Relaxed structures: Ta2W9Mo

The outermost plane of W on both faces of a (10-10) film of Ta2W9Mo was replaced by Co, Nb or Re. The film has 24 atoms in its cell. They relaxed, at the in-plane lattice that an earlier step gave it.

A (10-10) film of Ta2W9Mo, about 8 Å thick ({211} on the underlying cubic axes), relaxed in PBEsol:
24
Lattice="4.4744 0 0 0 11.0037 0 0 0 19.4584" pbc="T T F"
Ta 0 1.717 6.566
W 0 4.515 6.7
W 0 7.251 6.691
W 0 9.971 6.654
W 2.237 8.229 7.749
W 2.237 2.761 7.757
Mo 2.237 5.493 7.777
W 2.237 11 7.774
W 0 0.937 9.074
W 0 3.671 9.076
W 0 6.417 9.089
Ta 0 9.175 9.096
Ta 2.237 1.829 10.363
W 2.237 4.587 10.369
W 2.237 7.332 10.382
W 2.237 10.066 10.384
W 0 0.003 11.684
W 0 2.775 11.709
Mo 0 5.511 11.681
W 0 8.243 11.701
W 2.237 1.033 12.804
W 2.237 3.752 12.767
W 2.237 6.488 12.758
Ta 2.237 9.287 12.892

A (10-10) film of Ta2W9Mo, about 8 Å thick ({211} on the underlying cubic axes), with Co for the outermost W, spin-polarized, relaxed in PBEsol:
24
Lattice="4.4744 0 0 0 11.0037 0 0 0 19.3252" pbc="T T F"
Ta 0 1.805 6.598
Co 0 7.356 6.884
Co 0 10.238 6.857
Co 0 4.546 6.952
W 2.237 8.274 7.607
W 2.237 0.078 7.714
Mo 2.237 5.569 7.695
W 2.237 2.812 7.766
W 0 6.361 9.032
Ta 0 9.134 8.965
W 0 0.94 9.073
W 0 3.635 9.104
W 2.237 7.368 10.221
W 2.237 4.643 10.294
W 2.237 10.064 10.252
Ta 2.237 1.869 10.36
Mo 0 5.434 11.63
W 0 8.191 11.559
W 0 10.926 11.611
W 0 2.73 11.719
Co 2.237 3.647 12.441
Co 2.237 6.458 12.373
Co 2.237 0.765 12.468
Ta 2.237 9.199 12.727

A (10-10) film of Ta2W9Mo, about 8 Å thick ({211} on the underlying cubic axes), with Nb for the outermost W, relaxed in PBEsol:
24
Lattice="4.4744 0 0 0 11.0037 0 0 0 19.3252" pbc="T T F"
Nb 0 9.983 6.45
Ta 0 1.711 6.532
Nb 0 4.49 6.537
Nb 0 7.245 6.511
W 2.237 0.018 7.72
W 2.237 2.767 7.731
W 2.237 8.239 7.717
Mo 2.237 5.503 7.751
W 0 0.919 9.004
W 0 3.667 9.011
W 0 6.401 9.007
Ta 0 9.16 9.001
Ta 2.237 1.843 10.324
W 2.237 4.603 10.318
W 2.237 7.337 10.314
W 2.237 10.085 10.321
W 0 2.765 11.608
Mo 0 5.501 11.574
W 0 8.236 11.594
W 0 10.986 11.605
Nb 2.237 3.759 12.814
Nb 2.237 6.513 12.788
Ta 2.237 9.293 12.793
Nb 2.237 1.02 12.875

A (10-10) film of Ta2W9Mo, about 8 Å thick ({211} on the underlying cubic axes), with Re for the outermost W, relaxed in PBEsol:
24
Lattice="4.4744 0 0 0 11.0037 0 0 0 19.3252" pbc="T T F"
Ta 0 1.762 6.494
Re 0 4.584 6.697
Re 0 7.305 6.679
Re 0 10.013 6.672
W 2.237 8.207 7.635
W 2.237 0.01 7.677
W 2.237 2.759 7.679
Mo 2.237 5.485 7.66
W 0 0.949 9.016
W 0 3.667 9.022
W 0 6.418 9.036
Ta 0 9.181 9.036
Ta 2.237 1.822 10.289
W 2.237 4.585 10.289
W 2.237 7.336 10.303
W 2.237 10.055 10.31
W 0 8.245 11.647
W 0 10.993 11.648
W 0 2.797 11.691
Mo 0 5.519 11.665
Re 2.237 3.699 12.646
Re 2.237 6.42 12.628
Re 2.237 0.99 12.653
Ta 2.237 9.242 12.831
